Relaxed structures: HfNb2TiO8

In HfNb2TiO8, one O atom in 16 (site 4 of 8) was replaced by N, F or Se. All runs used one cell of 24 atoms, in which the atoms and the lattice relaxed.

HfNb2TiO8 (Pm), relaxed in PBEsol:
{"group": "Pm", "cell": {"a": 6.488, "b": 4.002, "c": 8.397, "beta": 90.01}, "sites": [["Hf", "1a", 0.9994, 0, 0.6499], ["Nb", "1a", 0.4994, 0, 0.8919], ["Nb", "1b", 0.0006, 0.5, 0.3404], ["O", "1a", 0.0003, 0, 0.3969], ["O", "1a", 0.2422, 0, 0.7802], ["O", "1a", 0.5006, 0, 0.1258], ["O", "1a", 0.7554, 0, 0.7786], ["O", "1b", 0.2345, 0.5, 0.2209], ["O", "1b", 0.4995, 0.5, 0.8916], ["O", "1b", 0.7676, 0.5, 0.2197], ["O", "1b", 0.9999, 0.5, 0.5822], ["Ti", "1b", 0.5006, 0.5, 0.1219]]}

N substituting for O (site 4 of 8) in HfNb2TiO8 (Pm), 1 in 16, relaxed in PBEsol:
24
Lattice="-6.4948 4.0028 0 6.4948 4.0028 0 0.0007 4.0028 -8.4516" pbc="T T T"
O 3.248 8.006 -7.514
Ti 3.249 5.895 -7.411
Ti -3.246 6.113 -7.411
N -3.246 8.006 -7.338
O -1.507 6.004 -6.572
O 1.51 6.005 -6.571
O -1.507 10.008 -6.572
O 1.51 10.006 -6.571
Nb 0.001 6.004 -5.568
Nb 0.001 10.007 -5.568
O -0.008 4.003 -5.085
O 0.009 8.006 -5.085
O 0 2.001 -3.535
O 0 6.004 -3.535
Hf -0.008 4.003 -2.961
Hf 0.008 8.006 -2.961
O 1.6 4.003 -1.911
O 4.894 4.003 -1.913
O -4.942 4.003 -1.835
O -1.554 4.003 -1.836
Nb 3.247 4.003 -0.955
Nb -3.248 4.003 -0.911
O -3.248 6.025 -0.9
O 3.247 5.984 -0.9

N substituting for O (site 4 of 8) in HfNb2TiO8 (Pm), 1 in 16, relaxed in r2SCAN:
24
Lattice="-6.5262 4.0198 0.0005 6.5262 4.0198 -0.0005 0.0014 4.0198 -8.4519" pbc="T T T"
O 3.264 8.04 -7.554
Ti 3.265 5.903 -7.398
Ti -3.261 6.156 -7.398
N -3.262 8.04 -7.313
O -1.506 6.022 -6.576
O 1.51 6.038 -6.573
O 1.51 10.041 -6.573
O -1.506 10.058 -6.576
Nb 0.001 6.03 -5.571
Nb 0.001 10.05 -5.571
O -0.006 4.02 -5.081
O 0.006 8.04 -5.081
O 0 2.01 -3.532
O 0 6.03 -3.532
Hf -0.015 4.02 -2.958
Hf 0.015 8.04 -2.957
O 1.615 4.02 -1.937
O 4.912 4.02 -1.937
O -4.968 4.02 -1.824
O -1.558 4.02 -1.824
Nb 3.263 4.02 -0.979
Nb -3.263 4.02 -0.901
O 3.263 6 -0.889
O -3.263 6.059 -0.888

F substituting for O (site 4 of 8) in HfNb2TiO8 (Pm), 1 in 16, relaxed in PBEsol:
{"group": "Fmm2", "cell": {"a": 8.069, "b": 12.983, "c": 16.647}, "sites": [["F", "4a", 0, 0, 0.6754], ["Hf", "8c", 0, 0.2479, 0.9258], ["Nb", "4a", 0, 0, 0.3064], ["Nb", "4a", 0, 0, 0.8017], ["Nb", "8b", 0.25, 0.25, 0.08], ["O", "4a", 0, 0, 0.1871], ["O", "8b", 0.25, 0.25, 0.4582], ["O", "8c", 0, 0.1251, 0.8602], ["O", "8c", 0, 0.1287, 0.3628], ["O", "8c", 0, 0.247, 0.0523], ["O", "8d", 0.25, 0, 0.8041], ["O", "16e", 0.2498, 0.1331, 0.6412], ["Ti", "8d", 0.238, 0, 0.189]]}

F substituting for O (site 4 of 8) in HfNb2TiO8 (Pm), 1 in 16, relaxed in r2SCAN:
{"group": "Fmm2", "cell": {"a": 8.095, "b": 13.065, "c": 16.614}, "sites": [["F", "4a", 0, 0, 0.6747], ["Hf", "8c", 0, 0.2479, 0.9253], ["Nb", "4a", 0, 0, 0.307], ["Nb", "4a", 0, 0, 0.802], ["Nb", "8b", 0.25, 0.25, 0.0806], ["O", "4a", 0, 0, 0.1875], ["O", "8b", 0.25, 0.25, 0.4581], ["O", "8c", 0, 0.1258, 0.8594], ["O", "8c", 0, 0.1288, 0.3628], ["O", "8c", 0, 0.2467, 0.0521], ["O", "8d", 0.2498, 0, 0.3043], ["O", "16e", 0.2491, 0.1335, 0.6416], ["Ti", "8d", 0.2384, 0, 0.1886]]}

Se substituting for O (site 4 of 8) in HfNb2TiO8 (Pm), 1 in 16, relaxed in PBEsol:
24
Lattice="-6.6757 4.1174 -0.0005 6.6757 4.1174 0.0005 0.0005 4.1174 -7.8984" pbc="T T T"
Ti -3.338 5.999 -6.906
Ti 3.338 6.353 -6.906
O 3.339 8.235 -6.865
O -1.474 5.984 -6.302
O 1.473 6.368 -6.304
O 1.473 10.101 -6.304
O -1.474 10.485 -6.302
Se -3.338 8.235 -6.11
Nb 0 6.176 -5.281
Nb 0 10.293 -5.281
O 0.106 4.117 -4.829
O -0.106 8.235 -4.829
O 0.001 2.059 -3.26
O 0.001 6.176 -3.26
Hf -0.022 4.117 -2.761
Hf 0.024 8.235 -2.761
O 1.635 4.117 -1.791
O 5.042 4.117 -1.789
O -5.018 4.117 -1.706
O -1.655 4.117 -1.704
Nb 3.338 4.117 -0.958
O -3.338 6.172 -0.891
O 3.338 6.18 -0.89
Nb -3.337 4.117 -0.791

Se substituting for O (site 4 of 8) in HfNb2TiO8 (Pm), 1 in 16, relaxed in r2SCAN:
24
Lattice="-6.7455 4.1312 0.0001 6.7455 4.1312 -0.0001 0.0013 4.1312 -7.7802" pbc="T T T"
Ti -3.373 6.021 -6.772
Ti 3.373 6.372 -6.773
O 3.374 8.262 -6.742
O -1.473 6 -6.252
O 1.473 6.392 -6.254
O 1.473 10.133 -6.254
O -1.473 10.524 -6.252
Se -3.37 8.262 -5.938
Nb 0.001 6.197 -5.232
Nb 0.001 10.328 -5.232
O 0.096 4.131 -4.768
O -0.093 8.262 -4.768
O 0.001 2.066 -3.205
O 0.001 6.197 -3.205
Hf -0.025 4.131 -2.702
Hf 0.026 8.262 -2.702
O 1.653 4.131 -1.76
O 5.093 4.131 -1.76
O -5.072 4.131 -1.659
O -1.673 4.131 -1.66
Nb 3.374 4.131 -0.954
O -3.374 6.194 -0.876
O 3.372 6.199 -0.876
Nb -3.372 4.131 -0.765
